Relaxed structures: KNaHgTe2

In KNaHgTe2, every Hg atom was replaced by Mg, Zn or Cd. Each began in the structure of KNaHgTe2, and the atoms and the lattice relaxed within its symmetry.

KNaHgTe2 (I-4m2), relaxed in PBEsol (VASP):
{"group": "I-4m2", "cell": {"a": 4.658, "c": 14.867}, "sites": [["Hg", "2c", 0, 0.5, 0.25], ["K", "2a", 0, 0, 0], ["Na", "2d", 0, 0.5, 0.75], ["Te", "4e", 0, 0, 0.3729]]}

KNaHgTe2 (I-4m2), relaxed in LDA (GPAW):
{"group": "I-4m2", "cell": {"a": 4.564, "c": 14.607}, "sites": [["Hg", "2c", 0, 0.5, 0.25], ["K", "2a", 0, 0, 0], ["Na", "2d", 0, 0.5, 0.75], ["Te", "4e", 0, 0, 0.3743]]}

KNaHgTe2 (I-4m2), relaxed in vdW-DF3-opt1 (Quantum ESPRESSO):
{"group": "I-4m2", "cell": {"a": 4.638, "c": 14.921}, "sites": [["Hg", "2c", 0, 0.5, 0.25], ["K", "2a", 0, 0, 0], ["Na", "2d", 0, 0.5, 0.75], ["Te", "4e", 0, 0, 0.3741]]}

KNaHgTe2 (I-4m2), relaxed in MS2 (GPAW):
{"group": "I-4m2", "cell": {"a": 4.675, "c": 15.114}, "sites": [["Hg", "2c", 0, 0.5, 0.25], ["K", "2a", 0, 0, 0], ["Na", "2d", 0, 0.5, 0.75], ["Te", "4e", 0, 0, 0.3693]]}

KNaHgTe2 (I-4m2), relaxed in WC (SIESTA):
{"group": "I-4m2", "cell": {"a": 4.625, "c": 15.021}, "sites": [["Hg", "2c", 0, 0.5, 0.25], ["K", "2a", 0, 0, 0], ["Na", "2d", 0, 0.5, 0.75], ["Te", "4e", 0, 0, 0.3729]]}

KNaMgTe2 (I-4m2), unstable to distortion according to a learned potential, relaxed in PBEsol (VASP):
{"group": "I-4m2", "cell": {"a": 4.687, "c": 15.022}, "sites": [["K", "2a", 0, 0, 0], ["Mg", "2c", 0, 0.5, 0.25], ["Na", "2d", 0, 0.5, 0.75], ["Te", "4e", 0, 0, 0.3654]]}

KNaMgTe2 (I-4m2), unstable to distortion according to a learned potential, relaxed in r2SCAN (VASP):
{"group": "I-4m2", "cell": {"a": 4.722, "c": 15.26}, "sites": [["K", "2a", 0, 0, 0], ["Mg", "2c", 0, 0.5, 0.25], ["Na", "2d", 0, 0.5, 0.75], ["Te", "4e", 0, 0, 0.3622]]}

KNaMgTe2 (I-4m2), unstable to distortion according to a learned potential, relaxed in LDA (GPAW):
{"group": "I-4m2", "cell": {"a": 4.594, "c": 14.723}, "sites": [["K", "2a", 0, 0, 0], ["Mg", "2c", 0, 0.5, 0.25], ["Na", "2d", 0, 0.5, 0.75], ["Te", "4e", 0, 0, 0.3673]]}

KNaMgTe2 (I-4m2), unstable to distortion according to a learned potential, relaxed in vdW-DF3-opt1 (Quantum ESPRESSO):
{"group": "I-4m2", "cell": {"a": 4.667, "c": 15.001}, "sites": [["K", "2a", 0, 0, 0], ["Mg", "2c", 0, 0.5, 0.25], ["Na", "2d", 0, 0.5, 0.75], ["Te", "4e", 0, 0, 0.3658]]}

KNaMgTe2 (I-4m2), unstable to distortion according to a learned potential, relaxed in MS2 (GPAW):
{"group": "I-4m2", "cell": {"a": 4.709, "c": 15.262}, "sites": [["K", "2a", 0, 0, 0], ["Mg", "2c", 0, 0.5, 0.25], ["Na", "2d", 0, 0.5, 0.75], ["Te", "4e", 0, 0, 0.3627]]}

KNaMgTe2 (I-4m2), unstable to distortion according to a learned potential, relaxed in WC (SIESTA):
{"group": "I-4m2", "cell": {"a": 4.699, "c": 15.053}, "sites": [["K", "2a", 0, 0, 0], ["Mg", "2c", 0, 0.5, 0.25], ["Na", "2d", 0, 0.5, 0.75], ["Te", "4e", 0, 0, 0.3663]]}

KNaZnTe2 (I-4m2), relaxed in LDA (GPAW):
{"group": "I-4m2", "cell": {"a": 4.44, "c": 14.489}, "sites": [["K", "2a", 0, 0, 0], ["Na", "2d", 0, 0.5, 0.75], ["Te", "4e", 0, 0, 0.367], ["Zn", "2c", 0, 0.5, 0.25]]}

KNaZnTe2 (I-4m2), relaxed in vdW-DF3-opt1 (Quantum ESPRESSO):
{"group": "I-4m2", "cell": {"a": 4.515, "c": 14.79}, "sites": [["K", "2a", 0, 0, 0], ["Na", "2d", 0, 0.5, 0.75], ["Te", "4e", 0, 0, 0.3665], ["Zn", "2c", 0, 0.5, 0.25]]}

KNaZnTe2 (I-4m2), relaxed in MS2 (GPAW):
{"group": "I-4m2", "cell": {"a": 4.554, "c": 15.007}, "sites": [["K", "2a", 0, 0, 0], ["Na", "2d", 0, 0.5, 0.75], ["Te", "4e", 0, 0, 0.3628], ["Zn", "2c", 0, 0.5, 0.25]]}

KNaZnTe2 (I-4m2), relaxed in WC (SIESTA):
{"group": "I-4m2", "cell": {"a": 4.541, "c": 14.855}, "sites": [["K", "2a", 0, 0, 0], ["Na", "2d", 0, 0.5, 0.75], ["Te", "4e", 0, 0, 0.3664], ["Zn", "2c", 0, 0.5, 0.25]]}

KNaCdTe2 (I-4m2), relaxed in HSE06 (VASP) (doubtful: two programs disagree under PBEsol):
{"group": "I-4m2", "cell": {"a": 4.724, "c": 15.377}, "sites": [["Cd", "2c", 0, 0.5, 0.25], ["K", "2a", 0, 0, 0], ["Na", "2d", 0, 0.5, 0.75], ["Te", "4e", 0, 0, 0.3654]]}

KNaCdTe2 (I-4m2), relaxed in LDA (GPAW):
{"group": "I-4m2", "cell": {"a": 4.559, "c": 14.719}, "sites": [["Cd", "2c", 0, 0.5, 0.25], ["K", "2a", 0, 0, 0], ["Na", "2d", 0, 0.5, 0.75], ["Te", "4e", 0, 0, 0.3709]]}

KNaCdTe2 (I-4m2), relaxed in vdW-DF3-opt1 (Quantum ESPRESSO):
{"group": "I-4m2", "cell": {"a": 4.64, "c": 15.037}, "sites": [["Cd", "2c", 0, 0.5, 0.25], ["K", "2a", 0, 0, 0], ["Na", "2d", 0, 0.5, 0.75], ["Te", "4e", 0, 0, 0.3702]]}

KNaCdTe2 (I-4m2), relaxed in MS2 (GPAW):
{"group": "I-4m2", "cell": {"a": 4.684, "c": 15.239}, "sites": [["Cd", "2c", 0, 0.5, 0.25], ["K", "2a", 0, 0, 0], ["Na", "2d", 0, 0.5, 0.75], ["Te", "4e", 0, 0, 0.3663]]}

KNaCdTe2 (I-4m2), relaxed in WC (SIESTA):
{"group": "I-4m2", "cell": {"a": 4.662, "c": 15.033}, "sites": [["Cd", "2c", 0, 0.5, 0.25], ["K", "2a", 0, 0, 0], ["Na", "2d", 0, 0.5, 0.75], ["Te", "4e", 0, 0, 0.3702]]}

KNaCdTe2 (I-4m2), held on the lattice of KNaHgTe2, relaxed in HSE06 (VASP):
{"group": "I-4m2", "cell": {"a": 4.709, "c": 15.31}, "sites": [["Cd", "2c", 0, 0.5, 0.25], ["K", "2a", 0, 0, 0], ["Na", "2d", 0, 0.5, 0.75], ["Te", "4e", 0, 0, 0.3661]]}

KNaCdTe2 (I-4m2), held on the lattice of KNaHgTe2, relaxed in PBEsol (VASP):
{"group": "I-4m2", "cell": {"a": 4.658, "c": 14.865}, "sites": [["Cd", "2c", 0, 0.5, 0.25], ["K", "2a", 0, 0, 0], ["Na", "2d", 0, 0.5, 0.75], ["Te", "4e", 0, 0, 0.3702]]}

KNaCdTe2 (I-4m2), held on the lattice of KNaHgTe2, relaxed in r2SCAN (VASP):
{"group": "I-4m2", "cell": {"a": 4.692, "c": 15.285}, "sites": [["Cd", "2c", 0, 0.5, 0.25], ["K", "2a", 0, 0, 0], ["Na", "2d", 0, 0.5, 0.75], ["Te", "4e", 0, 0, 0.3669]]}

KNaCdTe2 (I-4m2), held on the lattice of KNaHgTe2, relaxed in LDA (GPAW):
{"group": "I-4m2", "cell": {"a": 4.564, "c": 14.608}, "sites": [["Cd", "2c", 0, 0.5, 0.25], ["K", "2a", 0, 0, 0], ["Na", "2d", 0, 0.5, 0.75], ["Te", "4e", 0, 0, 0.3713]]}

KNaCdTe2 (I-4m2), held on the lattice of KNaHgTe2, relaxed in vdW-DF3-opt1 (Quantum ESPRESSO):
{"group": "I-4m2", "cell": {"a": 4.638, "c": 14.921}, "sites": [["Cd", "2c", 0, 0.5, 0.25], ["K", "2a", 0, 0, 0], ["Na", "2d", 0, 0.5, 0.75], ["Te", "4e", 0, 0, 0.3708]]}

KNaCdTe2 (I-4m2), held on the lattice of KNaHgTe2, relaxed in MS2 (GPAW):
{"group": "I-4m2", "cell": {"a": 4.675, "c": 15.114}, "sites": [["Cd", "2c", 0, 0.5, 0.25], ["K", "2a", 0, 0, 0], ["Na", "2d", 0, 0.5, 0.75], ["Te", "4e", 0, 0, 0.3671]]}

KNaCdTe2 (I-4m2), held on the lattice of KNaHgTe2, relaxed in WC (SIESTA):
{"group": "I-4m2", "cell": {"a": 4.625, "c": 15.022}, "sites": [["Cd", "2c", 0, 0.5, 0.25], ["K", "2a", 0, 0, 0], ["Na", "2d", 0, 0.5, 0.75], ["Te", "4e", 0, 0, 0.371]]}
